Relaxed structures: La3ScO6

One point defect at a time was put into La3ScO6: La vacancy (site 1 of 2); La vacancy (site 2 of 2); Sc-on-La antisite (site 2 of 2). The perfect cell has 30 atoms. Its lattice was held, and the atoms relaxed.

La3ScO6 (Amm2), relaxed in r2SCAN:
{"group": "Amm2", "cell": {"a": 3.912, "b": 9.437, "c": 8.515}, "sites": [["La", "2a", 0, 0, 0.8144], ["La", "4e", 0.5, 0.1944, 0.5024], ["O", "2a", 0, 0, 0.5178], ["O", "2b", 0.5, 0, 0.2851], ["O", "4d", 0, 0.1541, 0.0527], ["O", "4e", 0.5, 0.1552, 0.7798], ["Sc", "2a", 0, 0, 0.2131]]}

A neutral La vacancy (site 2 of 2) in La3ScO6 (Amm2), 30-atom cell, spin-polarized, relaxed in r2SCAN:
29
Lattice="-6.3479 -3.912 -0.3099 0.3419 -3.912 6.3462 -6.006 3.912 6.0364" pbc="T T T"
O -2.201 0.051 1.259
O -4.598 -1.907 1.608
O -5.628 -4.155 2.642
O -5.941 0.022 2.957
O -2.361 -2.201 3.683
O -8.436 -2.001 3.698
La -4.57 -1.919 4.229
La -4.507 1.92 4.294
La -7.705 0.073 4.73
La -1.427 -3.836 5.11
O -10.124 0.022 5.13
O -6.669 -2.001 5.456
O -3.92 -3.861 5.555
O -4.326 -0.032 5.639
O -6.5 2.073 5.583
O -6.343 -6.113 5.727
Sc -10.101 0.11 7.139
O -8.093 0.022 7.151
Sc -3.85 -3.876 7.546
O -10.527 -1.855 7.567
Sc -3.894 -0.02 7.59
O -8.289 -3.944 7.703
La -6.878 -5.831 7.939
La -6.943 -1.992 7.876
O -4.303 -1.951 8.001
La -6.904 1.994 7.963
O -5.562 0.127 9.266
O -8.222 -1.839 9.876
La -10.6 -1.918 10.292

A neutral La vacancy (site 2 of 2) in La3ScO6 (Amm2), 30-atom cell, spin-polarized, relaxed in PBEsol:
29
Lattice="-6.2955 -3.8801 -0.2969 0.3287 -3.8801 6.2939 -5.9668 3.8801 5.997" pbc="T T T"
O -2.177 0.044 1.244
O -4.58 -1.887 1.619
O -5.596 -4.104 2.64
O -5.903 0.029 2.948
O -2.354 -2.184 3.658
O -8.398 -1.956 3.653
La -4.544 -1.913 4.192
La -4.485 1.909 4.26
La -7.656 0.075 4.71
La -1.421 -3.816 5.068
O -10.053 0.023 5.105
O -6.594 -1.956 5.447
O -3.888 -3.836 5.508
O -4.27 -0.037 5.581
O -6.45 2.045 5.558
O -6.302 -6.064 5.697
O -8.038 0.023 7.11
Sc -10.039 0.102 7.106
Sc -3.828 -3.845 7.488
O -10.452 -1.86 7.521
Sc -3.866 -0.018 7.525
O -8.215 -3.918 7.623
La -6.893 -1.972 7.831
La -6.824 -5.793 7.89
La -6.852 1.979 7.915
O -4.298 -1.933 7.96
O -5.548 0.125 9.216
O -8.181 -1.835 9.802
La -10.536 -1.901 10.216

A neutral La vacancy (site 2 of 2) in La3ScO6 (Amm2), 30-atom cell, spin-polarized, relaxed in r2SCAN+D3(BJ)-ATM:
29
Lattice="-6.3317 -3.9075 -0.3085 0.3405 -3.9075 6.3301 -5.9913 3.9075 6.0216" pbc="T T T"
O -2.194 0.054 1.255
O -4.585 -1.906 1.602
O -5.615 -4.147 2.637
O -5.924 0.02 2.948
O -2.357 -2.186 3.668
O -8.404 -2.016 3.706
La -4.565 -1.918 4.219
La -4.49 1.914 4.281
La -7.682 0.073 4.715
La -1.423 -3.823 5.097
O -10.097 0.02 5.114
O -6.669 -2.016 5.432
O -3.91 -3.853 5.539
O -4.332 -0.033 5.629
O -6.487 2.074 5.568
O -6.321 -6.094 5.715
O -8.068 0.02 7.132
Sc -10.075 0.111 7.12
Sc -3.842 -3.873 7.528
O -10.501 -1.851 7.548
Sc -3.889 -0.02 7.575
O -8.272 -3.941 7.699
La -6.861 -5.826 7.926
La -6.923 -1.993 7.851
La -6.885 1.992 7.941
O -4.293 -1.951 7.981
O -5.547 0.129 9.241
O -8.2 -1.833 9.854
La -10.572 -1.915 10.265

A neutral Sc-on-La antisite (site 2 of 2) in La3ScO6 (Amm2), 30-atom cell, relaxed in r2SCAN:
30
Lattice="-6.3479 -3.912 -0.3099 0.3419 -3.912 6.3462 -6.006 3.912 6.0364" pbc="T T T"
O -2.113 0.017 1.125
O -4.569 -1.996 1.582
O -5.998 -0.051 3.018
O -6.133 -3.914 3.154
O -8.531 -2.217 3.617
O -2.184 -1.72 3.891
La -4.532 1.89 4.208
La -4.566 -1.934 4.251
Sc -7.569 -3.914 4.597
La -7.716 -0.029 4.744
La -1.358 -3.862 5.044
O -10.167 0.002 5.131
O -3.783 -3.895 5.469
O -6.549 -5.632 5.555
O -6.584 -2.217 5.554
O -4.056 -0.024 5.578
O -6.506 1.987 5.575
Sc -10.072 0.014 7.113
O -8.09 0.002 7.197
O -8.226 -3.936 7.435
Sc -3.765 -3.934 7.463
Sc -3.838 0.002 7.537
O -10.593 -1.866 7.636
La -6.896 -5.846 7.938
La -6.854 -2.022 7.904
O -4.24 -2.01 7.941
La -6.833 1.998 7.947
O -5.586 0.047 9.294
O -8.211 -1.925 9.885
La -10.581 -1.914 10.224

A neutral Sc-on-La antisite (site 2 of 2) in La3ScO6 (Amm2), 30-atom cell, relaxed in PBEsol:
30
Lattice="-6.2955 -3.8801 -0.2969 0.3287 -3.8801 6.2939 -5.9668 3.8801 5.997" pbc="T T T"
O -2.104 0.009 1.132
O -4.556 -1.989 1.598
O -5.941 -0.033 2.991
O -6.113 -3.894 3.163
O -8.467 -2.159 3.592
O -2.18 -1.733 3.87
La -4.543 -1.929 4.218
La -4.505 1.889 4.169
Sc -7.559 -3.888 4.616
La -7.661 -0.023 4.719
La -1.364 -3.841 5.015
O -10.091 0.002 5.104
O -3.773 -3.872 5.438
O -6.512 -5.613 5.528
O -6.53 -2.159 5.519
O -3.937 -0.014 5.493
O -6.454 1.957 5.549
Sc -10.004 0.007 7.073
O -8.033 0.002 7.151
O -8.125 -3.894 7.293
Sc -3.76 -3.902 7.423
Sc -3.784 0.012 7.447
O -10.529 -1.863 7.601
La -6.847 -5.809 7.892
La -6.799 -1.991 7.855
O -4.214 -1.969 7.879
La -6.795 1.979 7.913
O -5.583 0.043 9.255
O -8.169 -1.923 9.81
La -10.531 -1.902 10.163

A neutral Sc-on-La antisite (site 2 of 2) in La3ScO6 (Amm2), 30-atom cell, relaxed in r2SCAN+D3(BJ)-ATM:
30
Lattice="-6.3317 -3.9075 -0.3085 0.3405 -3.9075 6.3301 -5.9913 3.9075 6.0216" pbc="T T T"
O -2.112 0.014 1.129
O -4.561 -1.997 1.582
O -5.971 -0.044 2.999
O -6.124 -3.913 3.153
O -8.51 -2.203 3.608
O -2.182 -1.723 3.887
La -4.556 -1.936 4.238
La -4.521 1.893 4.192
Sc -7.567 -3.913 4.603
La -7.697 -0.027 4.734
La -1.358 -3.86 5.035
O -10.145 0.002 5.121
O -6.538 -5.631 5.544
O -3.78 -3.894 5.46
O -6.567 -2.203 5.54
O -4.016 -0.021 5.551
O -6.489 1.98 5.564
Sc -10.051 0.011 7.099
O -8.072 0.002 7.184
O -8.192 -3.928 7.387
Sc -3.764 -3.93 7.453
Sc -3.82 0.006 7.509
O -10.566 -1.868 7.617
La -6.877 -5.844 7.92
La -6.831 -2.015 7.885
O -4.222 -2 7.913
La -6.817 1.995 7.933
O -5.576 0.043 9.274
O -8.193 -1.927 9.859
La -10.561 -1.913 10.2
